Relaxed structures from a DFT study of interstitial Fe in Al2O3 (R-3c)

They can include metastable forms and reference structures, such as a clean host or a free molecule. Learned potentials proposed many of the starting structures, and made any amorphous part.

A periodic cell (Al32FeO48, charge +1, atomic moments summing to 1 μB), relaxed in r2SCAN:
81
Lattice="-4.7595 -8.2436 0 -9.5189 0 0 -4.7595 -2.7479 -8.6638" pbc="T T T"
Al -9.522 -8.257 -8.428
Al -11.902 -4.118 -8.428
Al -7.125 -4.119 -8.434
Al -14.27 -8.242 -8.319
O -13.345 -9.617 -7.562
O -8.596 -9.62 -7.576
O -15.927 -8.366 -7.564
O -11.165 -8.353 -7.575
O -13.544 -6.75 -7.562
O -8.766 -6.758 -7.625
O -10.975 -5.513 -7.615
O -6.201 -5.497 -7.596
O -13.54 -4.234 -7.581
O -8.797 -4.212 -7.622
O -11.169 -2.641 -7.576
O -6.41 -2.638 -7.581
Al -7.11 -6.875 -6.752
Al -11.903 -6.875 -6.733
Al -4.756 -2.752 -6.742
Al -9.518 -2.733 -6.74
Al -9.488 -5.495 -6.498
Al -11.893 -9.623 -6.251
Al -14.267 -5.492 -6.253
Al -16.664 -9.619 -6.249
O -7.758 -5.586 -5.492
O -15.006 -9.728 -5.416
O -10.253 -9.743 -5.412
O -12.627 -8.141 -5.409
O -7.866 -8.122 -5.415
O -15.173 -6.884 -5.422
O -10.441 -6.914 -5.426
O -12.617 -5.615 -5.405
O -10.294 -3.994 -5.422
O -5.465 -4.008 -5.42
O -8.07 -2.756 -5.417
O -12.827 -2.734 -5.408
Al -9.509 -8.291 -4.575
Al -14.273 -8.249 -4.571
Al -11.951 -4.108 -4.559
Al -7.097 -4.1 -4.592
Fe -9.519 -5.498 -4.332
Al -11.94 -6.895 -4.071
Al -7.087 -6.887 -4.103
Al -9.528 -2.704 -4.088
Al -4.764 -2.746 -4.092
O -6.21 -8.261 -3.255
O -6.421 -5.38 -3.258
O -6.411 -2.854 -3.254
O -8.785 -1.251 -3.251
O -10.968 -8.238 -3.246
O -13.572 -6.987 -3.243
O -8.744 -6.999 -3.24
O -11.28 -5.408 -3.171
O -8.597 -4.082 -3.237
O -3.865 -4.111 -3.241
O -11.171 -2.872 -3.247
O -4.031 -1.267 -3.247
Al -4.77 -5.503 -2.41
Al -7.144 -1.371 -2.412
Al -2.373 -1.375 -2.414
Al -9.547 -5.499 -2.166
Al -9.519 -8.262 -1.923
Al -14.281 -8.243 -1.921
Al -11.927 -4.12 -1.912
Al -7.134 -4.12 -1.93
O -12.627 -8.357 -1.082
O -7.869 -8.354 -1.088
O -5.497 -6.761 -1.082
O -12.836 -5.498 -1.067
O -5.494 -4.245 -1.1
O -7.872 -2.642 -1.089
O -3.11 -2.628 -1.099
O -10.441 -1.375 -1.087
O -5.693 -1.378 -1.101
O -10.241 -6.783 -1.041
O -8.061 -5.481 -1.048
O -10.271 -4.236 -1.038
Al -4.767 -2.753 -0.345
Al -11.912 -6.875 -0.23
Al -7.135 -6.877 -0.235
Al -9.515 -2.737 -0.234

A periodic cell (Al32FeO48, charge +1, atomic moments summing to 3 μB), relaxed in r2SCAN:
81
Lattice="-4.7595 -8.2436 0 -9.5189 0 0 -4.7595 -2.7479 -8.6638" pbc="T T T"
Al -9.524 -8.259 -8.433
Al -11.905 -4.115 -8.432
Al -7.124 -4.119 -8.434
Al -14.276 -8.244 -8.305
O -13.348 -9.623 -7.559
O -8.601 -9.616 -7.575
O -15.935 -8.365 -7.56
O -11.167 -8.362 -7.581
O -8.761 -6.76 -7.639
O -13.547 -6.749 -7.558
O -10.981 -5.518 -7.633
O -6.208 -5.492 -7.585
O -13.54 -4.232 -7.575
O -8.799 -4.21 -7.635
O -11.176 -2.638 -7.581
O -6.411 -2.643 -7.576
Al -11.902 -6.882 -6.743
Al -7.118 -6.873 -6.749
Al -4.759 -2.75 -6.743
Al -9.526 -2.736 -6.745
Al -9.501 -5.495 -6.521
Al -16.665 -9.618 -6.249
Al -11.897 -9.626 -6.25
Al -14.268 -5.491 -6.248
O -10.449 -6.936 -5.464
O -7.79 -5.581 -5.479
O -10.31 -3.977 -5.461
O -15.009 -9.722 -5.414
O -10.257 -9.747 -5.412
O -12.634 -8.142 -5.413
O -7.869 -8.119 -5.414
O -15.182 -6.878 -5.417
O -12.611 -5.613 -5.408
O -5.467 -4.01 -5.413
O -8.076 -2.76 -5.413
O -12.832 -2.731 -5.41
Al -9.511 -8.295 -4.579
Al -14.274 -8.247 -4.573
Al -11.949 -4.099 -4.568
Al -7.101 -4.094 -4.583
Fe -9.519 -5.498 -4.332
Al -11.936 -6.901 -4.08
Al -7.088 -6.896 -4.095
Al -9.526 -2.7 -4.084
Al -4.763 -2.747 -4.09
O -6.205 -8.263 -3.253
O -6.427 -5.382 -3.255
O -8.78 -1.248 -3.251
O -10.961 -8.235 -3.25
O -13.57 -6.985 -3.25
O -8.727 -7.017 -3.202
O -11.247 -5.413 -3.184
O -8.589 -4.06 -3.198
O -3.855 -4.117 -3.246
O -11.168 -2.875 -3.249
O -6.404 -2.853 -3.25
O -4.028 -1.272 -3.249
Al -4.769 -5.504 -2.415
Al -7.141 -1.369 -2.413
Al -2.372 -1.377 -2.414
Al -9.535 -5.499 -2.143
Al -9.511 -8.258 -1.918
Al -14.278 -8.244 -1.92
Al -11.919 -4.122 -1.914
Al -7.135 -4.113 -1.92
O -12.626 -8.352 -1.087
O -7.861 -8.357 -1.082
O -5.497 -6.762 -1.088
O -12.829 -5.502 -1.078
O -5.49 -4.246 -1.105
O -7.87 -2.633 -1.081
O -3.102 -2.63 -1.103
O -10.436 -1.378 -1.087
O -5.69 -1.372 -1.104
O -10.238 -6.785 -1.028
O -8.055 -5.477 -1.03
O -10.275 -4.234 -1.024
Al -4.761 -2.751 -0.358
Al -11.913 -6.875 -0.23
Al -7.132 -6.879 -0.231
Al -9.514 -2.735 -0.23

A periodic cell (Al32FeO48, charge +3, atomic moments summing to 1 μB), relaxed in r2SCAN:
81
Lattice="-4.7595 -8.2436 0 -9.5189 0 0 -4.7595 -2.7479 -8.6638" pbc="T T T"
Al -9.513 -8.262 -8.436
Al -11.915 -4.12 -8.435
Al -7.125 -4.11 -8.437
Al -14.278 -8.244 -8.271
O -13.33 -9.604 -7.55
O -8.591 -9.617 -7.579
O -11.144 -8.334 -7.553
O -8.751 -6.759 -7.646
O -10.994 -5.53 -7.645
O -6.245 -5.486 -7.555
O -13.549 -4.242 -7.58
O -8.807 -4.201 -7.646
O -11.163 -2.67 -7.553
O -6.416 -2.632 -7.579
O -15.929 -8.386 -7.549
O -13.574 -6.743 -7.55
Al -11.937 -6.868 -6.769
Al -7.121 -6.904 -6.768
Al -4.758 -2.75 -6.76
Al -9.496 -2.717 -6.771
Al -9.515 -5.498 -6.596
Al -16.667 -9.626 -6.253
Al -11.889 -9.623 -6.254
Al -14.279 -5.486 -6.254
O -15.007 -9.757 -5.414
O -10.257 -9.751 -5.413
O -12.606 -8.123 -5.412
O -7.87 -8.106 -5.404
O -15.218 -6.861 -5.414
O -10.341 -6.83 -5.401
O -12.603 -5.624 -5.404
O -7.942 -5.546 -5.406
O -10.261 -4.124 -5.399
O -5.467 -4.01 -5.413
O -8.087 -2.765 -5.405
O -12.831 -2.732 -5.411
Al -9.504 -8.333 -4.584
Al -14.277 -8.245 -4.574
Al -11.982 -4.095 -4.579
Al -7.073 -4.069 -4.587
Fe -9.518 -5.497 -4.332
Al -11.964 -6.925 -4.076
Al -7.055 -6.9 -4.084
Al -9.533 -2.661 -4.079
Al -4.76 -2.749 -4.089
O -6.205 -8.262 -3.252
O -10.95 -8.23 -3.258
O -8.776 -6.87 -3.264
O -11.095 -5.449 -3.256
O -6.434 -5.371 -3.259
O -8.696 -4.164 -3.262
O -11.167 -2.889 -3.259
O -6.431 -2.871 -3.251
O -8.78 -1.244 -3.25
O -13.57 -6.984 -3.25
O -3.819 -4.133 -3.249
O -4.03 -1.238 -3.249
Al -4.758 -5.508 -2.409
Al -7.148 -1.373 -2.409
Al -2.37 -1.368 -2.41
Al -9.523 -5.497 -2.067
Al -9.541 -8.278 -1.892
Al -14.279 -8.244 -1.903
Al -11.917 -4.09 -1.895
Al -7.101 -4.127 -1.894
O -12.621 -8.362 -1.084
O -7.874 -8.325 -1.11
O -5.488 -6.753 -1.083
O -12.792 -5.508 -1.108
O -5.463 -4.251 -1.113
O -7.893 -2.661 -1.11
O -3.108 -2.608 -1.114
O -10.447 -1.378 -1.084
O -5.707 -1.391 -1.113
O -10.23 -6.794 -1.017
O -8.043 -5.465 -1.018
O -10.286 -4.236 -1.018
Al -4.759 -2.75 -0.392
Al -11.912 -6.884 -0.226
Al -7.122 -6.875 -0.228
Al -9.524 -2.733 -0.227

A periodic cell (Al32FeO48, charge +3, atomic moments summing to 2.9 μB), relaxed in r2SCAN:
81
Lattice="-4.7595 -8.2436 0 -9.5189 0 0 -4.7595 -2.7479 -8.6638" pbc="T T T"
Al -9.513 -8.265 -8.435
Al -11.91 -4.121 -8.433
Al -7.121 -4.111 -8.441
Al -14.277 -8.237 -8.266
O -8.748 -6.76 -7.655
O -8.805 -4.194 -7.651
O -8.59 -9.619 -7.575
O -11.142 -8.335 -7.552
O -10.984 -5.528 -7.637
O -6.225 -5.485 -7.573
O -13.54 -4.24 -7.58
O -11.16 -2.67 -7.55
O -6.415 -2.633 -7.581
O -13.327 -9.598 -7.55
O -15.93 -8.381 -7.545
O -13.56 -6.742 -7.548
Al -11.925 -6.868 -6.761
Al -7.114 -6.885 -6.768
Al -4.754 -2.753 -6.76
Al -9.492 -2.71 -6.778
Al -9.49 -5.497 -6.602
Al -16.666 -9.623 -6.252
Al -11.886 -9.621 -6.254
Al -14.267 -5.489 -6.258
O -7.871 -5.553 -5.466
O -15.003 -9.76 -5.417
O -10.257 -9.754 -5.412
O -12.599 -8.122 -5.404
O -7.868 -8.107 -5.401
O -15.195 -6.87 -5.42
O -10.334 -6.836 -5.403
O -12.595 -5.624 -5.395
O -10.26 -4.129 -5.387
O -5.451 -4.009 -5.42
O -8.086 -2.768 -5.408
O -12.827 -2.73 -5.407
Al -9.505 -8.34 -4.585
Al -14.273 -8.248 -4.575
Al -11.996 -4.093 -4.56
Al -7.054 -4.075 -4.611
Fe -9.519 -5.497 -4.332
Al -11.983 -6.919 -4.052
Al -7.042 -6.902 -4.104
Al -9.532 -2.654 -4.078
Al -4.764 -2.746 -4.088
O -6.21 -8.265 -3.257
O -10.951 -8.227 -3.256
O -8.778 -6.866 -3.276
O -6.442 -5.37 -3.268
O -8.704 -4.159 -3.26
O -11.17 -2.887 -3.262
O -6.438 -2.872 -3.259
O -8.78 -1.241 -3.251
O -13.586 -6.985 -3.243
O -11.166 -5.442 -3.197
O -3.842 -4.124 -3.243
O -4.035 -1.235 -3.246
Al -4.77 -5.506 -2.405
Al -7.152 -1.374 -2.409
Al -2.371 -1.371 -2.412
Al -9.547 -5.498 -2.061
Al -9.545 -8.284 -1.886
Al -14.283 -8.242 -1.903
Al -11.923 -4.11 -1.895
Al -7.112 -4.127 -1.902
O -12.622 -8.362 -1.083
O -7.877 -8.324 -1.113
O -5.497 -6.754 -1.083
O -12.812 -5.51 -1.09
O -5.477 -4.253 -1.115
O -7.895 -2.66 -1.111
O -3.107 -2.613 -1.118
O -10.447 -1.376 -1.088
O -5.71 -1.396 -1.113
O -10.233 -6.801 -1.012
O -8.053 -5.467 -1.026
O -10.289 -4.235 -1.008
Al -4.76 -2.758 -0.397
Al -11.916 -6.884 -0.222
Al -7.127 -6.873 -0.23
Al -9.524 -2.73 -0.228

A periodic cell (Al32FeO48, charge +5, atomic moments summing to 2.9 μB), relaxed in r2SCAN:
81
Lattice="-4.7595 -8.2436 0 -9.5189 0 0 -4.7595 -2.7479 -8.6638" pbc="T T T"
Al -9.521 -8.27 -8.433
Al -11.935 -4.12 -8.433
Al -7.133 -4.102 -8.433
Al -14.29 -8.243 -8.237
O -8.75 -6.761 -7.654
O -11.018 -5.543 -7.654
O -8.824 -4.184 -7.652
O -8.598 -9.615 -7.574
O -13.563 -4.245 -7.578
O -6.431 -2.628 -7.576
O -13.327 -9.59 -7.545
O -15.938 -8.406 -7.543
O -11.144 -8.321 -7.536
O -13.608 -6.735 -7.544
O -6.277 -5.48 -7.537
O -11.171 -2.685 -7.538
Al -11.98 -6.87 -6.796
Al -7.119 -6.929 -6.798
Al -9.496 -2.689 -6.797
Al -4.771 -2.749 -6.766
Al -9.531 -5.496 -6.664
Al -16.682 -9.629 -6.253
Al -11.895 -9.623 -6.254
Al -14.294 -5.48 -6.254
O -15.02 -9.768 -5.416
O -10.276 -9.762 -5.408
O -12.608 -8.117 -5.415
O -7.883 -8.079 -5.389
O -15.245 -6.85 -5.416
O -10.283 -6.795 -5.386
O -12.592 -5.633 -5.392
O -8.03 -5.501 -5.387
O -10.279 -4.197 -5.385
O -5.466 -4.012 -5.406
O -8.119 -2.778 -5.39
O -12.85 -2.718 -5.408
Al -9.511 -8.375 -4.59
Al -14.291 -8.244 -4.579
Al -12.033 -4.076 -4.59
Al -7.05 -4.04 -4.59
Fe -9.531 -5.497 -4.329
Al -12.011 -6.955 -4.069
Al -7.028 -6.918 -4.068
Al -4.771 -2.751 -4.08
Al -9.551 -2.62 -4.068
O -6.211 -8.276 -3.25
O -10.943 -8.217 -3.268
O -13.596 -6.983 -3.252
O -8.783 -6.797 -3.273
O -11.032 -5.493 -3.271
O -6.47 -5.362 -3.267
O -8.779 -4.2 -3.272
O -11.179 -2.915 -3.269
O -8.786 -1.232 -3.25
O -3.817 -4.145 -3.242
O -6.454 -2.878 -3.243
O -4.042 -1.227 -3.242
Al -4.767 -5.514 -2.404
Al -7.167 -1.372 -2.404
Al -2.38 -1.366 -2.405
Al -9.531 -5.499 -1.994
Al -9.565 -8.306 -1.861
Al -14.291 -8.245 -1.892
Al -11.944 -4.066 -1.861
Al -7.083 -4.124 -1.862
O -12.63 -8.367 -1.082
O -7.89 -8.309 -1.12
O -5.499 -6.75 -1.081
O -12.785 -5.514 -1.121
O -5.455 -4.26 -1.114
O -7.918 -2.673 -1.122
O -3.124 -2.589 -1.115
O -10.464 -1.38 -1.084
O -5.735 -1.405 -1.113
O -10.238 -6.81 -1.006
O -8.043 -5.452 -1.004
O -10.312 -4.234 -1.005
Al -4.771 -2.752 -0.422
Al -11.929 -6.892 -0.224
Al -7.126 -6.875 -0.225
Al -9.541 -2.725 -0.225

A periodic cell (Al32FeO48, charge +5, atomic moments summing to 1.1 μB), relaxed in r2SCAN:
81
Lattice="-4.7595 -8.2436 0 -9.5189 0 0 -4.7595 -2.7479 -8.6638" pbc="T T T"
Al -9.51 -8.267 -8.43
Al -11.919 -4.125 -8.429
Al -7.145 -4.106 -8.437
Al -14.291 -8.245 -8.259
O -8.755 -6.758 -7.652
O -11.008 -5.543 -7.65
O -8.594 -9.618 -7.578
O -11.144 -8.324 -7.551
O -13.562 -4.239 -7.588
O -8.823 -4.192 -7.648
O -6.423 -2.628 -7.571
O -13.328 -9.595 -7.545
O -15.937 -8.396 -7.543
O -13.593 -6.736 -7.54
O -6.267 -5.479 -7.542
O -11.174 -2.679 -7.544
Al -11.959 -6.863 -6.775
Al -7.131 -6.921 -6.782
Al -9.502 -2.702 -6.785
Al -4.764 -2.744 -6.755
Al -9.526 -5.496 -6.623
Al -16.675 -9.628 -6.246
Al -11.909 -9.631 -6.242
Al -14.297 -5.49 -6.244
O -15.017 -9.764 -5.413
O -10.276 -9.754 -5.414
O -12.614 -8.121 -5.411
O -7.882 -8.096 -5.4
O -15.244 -6.855 -5.413
O -10.317 -6.811 -5.387
O -12.609 -5.628 -5.401
O -8 -5.522 -5.383
O -10.278 -4.167 -5.385
O -5.474 -4.012 -5.405
O -8.112 -2.771 -5.397
O -12.85 -2.726 -5.408
Al -9.511 -8.353 -4.582
Al -14.297 -8.244 -4.584
Al -12.012 -4.084 -4.583
Al -7.073 -4.05 -4.586
Fe -9.531 -5.497 -4.329
Al -11.989 -6.945 -4.073
Al -7.05 -6.911 -4.075
Al -4.765 -2.751 -4.075
Al -9.551 -2.641 -4.076
O -10.95 -8.223 -3.261
O -13.587 -6.982 -3.253
O -8.784 -6.828 -3.273
O -11.061 -5.473 -3.275
O -6.453 -5.367 -3.258
O -8.745 -4.184 -3.271
O -11.18 -2.899 -3.258
O -6.212 -8.268 -3.25
O -3.818 -4.14 -3.245
O -6.449 -2.873 -3.248
O -8.786 -1.241 -3.244
O -4.045 -1.231 -3.245
Al -4.765 -5.505 -2.414
Al -7.153 -1.363 -2.416
Al -2.387 -1.367 -2.413
Al -9.535 -5.499 -2.036
Al -14.297 -8.251 -1.903
Al -9.56 -8.292 -1.873
Al -11.931 -4.073 -1.876
Al -7.102 -4.132 -1.883
O -12.639 -8.367 -1.087
O -7.888 -8.316 -1.114
O -5.5 -6.755 -1.071
O -12.795 -5.516 -1.116
O -5.468 -4.259 -1.118
O -7.918 -2.671 -1.107
O -3.125 -2.599 -1.115
O -10.468 -1.377 -1.081
O -5.734 -1.4 -1.113
O -10.238 -6.802 -1.01
O -8.054 -5.452 -1.008
O -10.306 -4.237 -1.006
Al -4.771 -2.75 -0.399
Al -11.916 -6.888 -0.221
Al -7.143 -6.87 -0.229
Al -9.552 -2.728 -0.228

A periodic cell (Al32FeO48, charge +3, atomic moments summing to 1 μB), relaxed in r2SCAN:
81
Lattice="-4.7595 -8.2436 0 -9.5189 0 0 -4.7595 -2.7479 -8.6638" pbc="T T T"
Al -14.289 -8.223 -8.407
Al -9.506 -8.223 -8.404
Al -7.138 -4.121 -8.404
Al -11.897 -4.101 -8.233
O -13.375 -9.633 -7.616
O -11.187 -8.307 -7.617
O -6.373 -2.621 -7.616
O -8.627 -9.59 -7.512
O -15.922 -8.344 -7.542
O -13.544 -6.775 -7.516
O -8.795 -6.745 -7.541
O -10.951 -5.471 -7.501
O -6.215 -5.476 -7.54
O -13.552 -4.247 -7.499
O -8.763 -4.198 -7.515
O -11.189 -2.601 -7.497
Al -7.137 -6.856 -6.724
Al -11.88 -6.833 -6.723
Al -4.748 -2.759 -6.723
Al -9.545 -2.729 -6.724
Al -11.899 -9.602 -6.577
Al -16.654 -9.597 -6.214
Al -14.283 -5.482 -6.212
Al -9.513 -5.486 -6.214
O -14.979 -9.726 -5.361
O -7.839 -8.119 -5.38
O -10.461 -6.872 -5.361
O -15.209 -6.834 -5.381
O -12.624 -5.623 -5.371
O -7.879 -5.615 -5.381
O -10.22 -3.981 -5.372
O -5.491 -3.969 -5.363
O -12.845 -2.718 -5.369
O -10.378 -9.654 -5.347
O -12.613 -8.265 -5.344
O -7.94 -2.65 -5.346
Al -14.351 -8.188 -4.562
Al -9.441 -8.184 -4.567
Al -7.135 -4.194 -4.564
Al -11.895 -4.106 -4.539
Al -7.134 -1.36 -4.258
Al -7.135 -6.856 -4.053
Al -11.899 -6.765 -4.035
Al -9.593 -2.781 -4.036
Al -4.677 -2.779 -4.034
O -11.064 -8.275 -3.231
O -6.195 -8.243 -3.222
O -13.539 -7.001 -3.23
O -8.809 -6.976 -3.225
O -11.153 -5.344 -3.213
O -6.407 -5.348 -3.223
O -8.57 -4.085 -3.229
O -3.82 -4.135 -3.213
O -11.197 -2.843 -3.212
O -6.397 -2.752 -3.236
O -8.705 -1.305 -3.227
O -4.064 -1.237 -3.229
Al -9.519 -5.473 -2.376
Al -4.747 -5.488 -2.376
Al -2.385 -1.365 -2.377
Fe -7.133 -1.369 -2.022
Al -14.285 -8.224 -1.874
Al -9.505 -8.222 -1.882
Al -11.897 -4.108 -1.867
Al -7.14 -4.125 -1.884
O -7.855 -8.358 -1.09
O -10.271 -6.757 -1.073
O -5.481 -6.727 -1.089
O -8.078 -5.486 -1.091
O -5.487 -4.193 -1.073
O -10.419 -1.376 -1.07
O -12.823 -5.487 -1.046
O -10.239 -4.219 -1.047
O -3.113 -2.616 -1.048
O -12.689 -8.334 -0.926
O -7.843 -2.677 -0.935
O -5.647 -1.304 -0.925
Al -7.139 -6.857 -0.38
Al -11.892 -6.827 -0.178
Al -4.736 -2.756 -0.176
Al -9.549 -2.744 -0.172

A periodic cell (Al32FeO48, charge -3, atomic moments summing to 1 μB), relaxed in r2SCAN:
81
Lattice="-4.7595 -8.2436 0 -9.5189 0 0 -4.7595 -2.7479 -8.6638" pbc="T T T"
Al -9.566 -8.237 -8.538
Al -14.32 -8.202 -8.422
Al -11.926 -4.123 -8.442
O -11.147 -10.714 -7.934
O -11.262 -8.232 -7.714
O -13.439 -9.598 -7.649
O -8.613 -9.611 -7.622
O -15.962 -8.391 -7.585
O -8.844 -6.776 -7.613
O -13.612 -6.725 -7.593
O -6.287 -5.599 -7.565
O -10.991 -5.465 -7.597
O -13.55 -4.213 -7.61
O -11.212 -2.647 -7.579
O -8.807 -4.211 -7.483
Al -7.01 -3.996 -7.197
Al -11.994 -6.791 -6.778
Al -4.82 -2.69 -6.826
Al -7.202 -6.966 -6.731
Al -9.587 -2.68 -6.709
Al -11.991 -9.447 -6.443
Al -16.735 -9.68 -6.257
Al -9.613 -5.524 -6.277
Al -14.418 -5.301 -6.051
O -10.365 -9.468 -5.642
O -12.723 -8.042 -5.487
O -15.137 -9.702 -5.423
O -7.953 -8.256 -5.413
O -15.321 -6.959 -5.415
O -10.535 -6.857 -5.445
O -8.061 -5.896 -5.396
O -12.626 -5.553 -5.434
O -10.247 -4.015 -5.405
O -12.803 -2.789 -5.379
O -8.278 -2.409 -5.433
Fe -6.399 -3.07 -5.303
Al -14.322 -8.266 -4.602
Al -9.63 -8.271 -4.602
Al -11.852 -4.114 -4.512
Al -7.282 -4.679 -4.396
O -5.304 -4.744 -4.399
Al -11.946 -6.859 -4.14
Al -9.518 -2.72 -4.082
Al -7.253 -7.152 -4.049
Al -4.659 -2.905 -3.951
O -11.063 -8.269 -3.28
O -13.584 -6.986 -3.303
O -8.937 -7.04 -3.308
O -11.158 -5.43 -3.264
O -4.1 -1.304 -3.272
O -8.783 -1.236 -3.27
O -6.224 -8.347 -3.243
O -8.663 -4.15 -3.236
O -11.12 -2.861 -3.223
O -3.639 -4.114 -3.107
O -6.414 -2.851 -3.09
O -6.761 -5.707 -3.008
Al -4.884 -5.461 -2.658
Al -9.571 -5.537 -2.391
Al -7.179 -1.38 -2.397
Al -2.377 -1.411 -2.196
Al -9.576 -8.27 -1.977
Al -14.295 -8.247 -1.94
Al -7.204 -4.095 -1.856
Al -11.901 -4.13 -1.844
O -7.954 -8.263 -1.28
O -5.467 -6.713 -1.18
O -10.356 -1.396 -1.163
O -12.636 -8.347 -1.1
O -10.305 -6.776 -1.11
O -8.169 -5.465 -1.064
O -10.279 -4.242 -1.06
O -5.505 -4.218 -1.145
O -3.148 -2.676 -1.12
O -12.803 -5.507 -1.05
O -7.915 -2.63 -1.05
O -5.697 -1.35 -1.047
Al -7.189 -6.901 -0.444
Al -11.928 -6.867 -0.25
Al -4.689 -2.707 -0.258
Al -9.615 -2.699 -0.185

A periodic cell (Al32FeO48, charge -3, atomic moments summing to 1.1 μB), relaxed in r2SCAN:
81
Lattice="-4.7595 -8.2436 0 -9.5189 0 0 -4.7595 -2.7479 -8.6638" pbc="T T T"
Al -14.262 -8.265 -8.417
Al -11.91 -4.11 -8.432
Al -7.152 -4.138 -8.355
Al -9.398 -8.205 -8.23
O -8.616 -9.95 -7.836
O -8.805 -6.444 -7.775
O -13.336 -9.608 -7.572
O -15.91 -8.355 -7.647
O -11.157 -8.344 -7.574
O -13.551 -6.777 -7.578
O -11.034 -5.462 -7.588
O -13.549 -4.293 -7.569
O -8.812 -4.115 -7.593
O -6.422 -2.652 -7.587
O -11.159 -2.635 -7.576
O -6.218 -5.511 -7.545
Al -11.909 -6.855 -6.74
Al -7.197 -6.937 -6.662
Al -4.783 -2.808 -6.742
Al -9.534 -2.719 -6.72
O -8.619 -8.168 -6.572
Al -16.749 -9.529 -6.411
Al -9.531 -5.441 -6.354
Al -11.942 -9.64 -6.258
Al -14.277 -5.504 -6.244
O -10.34 -9.823 -5.455
O -10.487 -6.792 -5.452
O -14.824 -9.792 -5.411
O -12.627 -8.133 -5.411
O -15.136 -6.819 -5.418
O -12.632 -5.614 -5.407
O -7.916 -5.62 -5.432
O -10.259 -4.024 -5.414
O -5.51 -4.049 -5.41
O -12.876 -2.847 -5.404
O -8.018 -2.812 -5.415
Al -9.457 -8.232 -5.018
Al -14.345 -8.228 -4.585
Al -7.134 -4.173 -4.566
Al -11.897 -4.147 -4.556
Fe -7.576 -9.096 -4.33
Al -11.873 -6.895 -4.09
Al -9.477 -2.748 -4.099
Al -4.771 -2.726 -4.066
Al -7.265 -6.912 -4
O -10.955 -8.254 -3.28
O -6.432 -2.877 -3.253
O -13.494 -6.958 -3.219
O -11.183 -5.395 -3.223
O -6.426 -5.388 -3.245
O -3.834 -4.155 -3.227
O -8.598 -4.11 -3.228
O -11.109 -2.924 -3.219
O -8.753 -1.278 -3.241
O -6.074 -8.19 -3.13
O -8.787 -6.805 -3.034
O -4.11 -1.546 -2.877
Al -4.779 -5.507 -2.362
Al -7.106 -1.366 -2.432
Al -9.553 -5.425 -2.348
Al -2.324 -1.418 -2.25
Al -9.476 -8.222 -2.06
Al -14.231 -8.23 -1.908
Al -11.913 -4.137 -1.914
Al -7.143 -4.117 -1.923
O -12.583 -8.393 -1.148
O -7.836 -8.348 -1.059
O -10.251 -6.763 -1.061
O -5.484 -6.735 -1.09
O -10.247 -4.229 -1.069
O -5.494 -4.196 -1.131
O -7.88 -2.648 -1.076
O -5.723 -1.333 -1.063
O -12.815 -5.487 -1.038
O -8.04 -5.444 -1.005
O -3 -2.651 -1.021
O -10.386 -1.375 -1.036
Al -4.764 -2.685 -0.365
Al -11.891 -6.916 -0.299
Al -7.098 -6.857 -0.244
Al -9.514 -2.766 -0.205
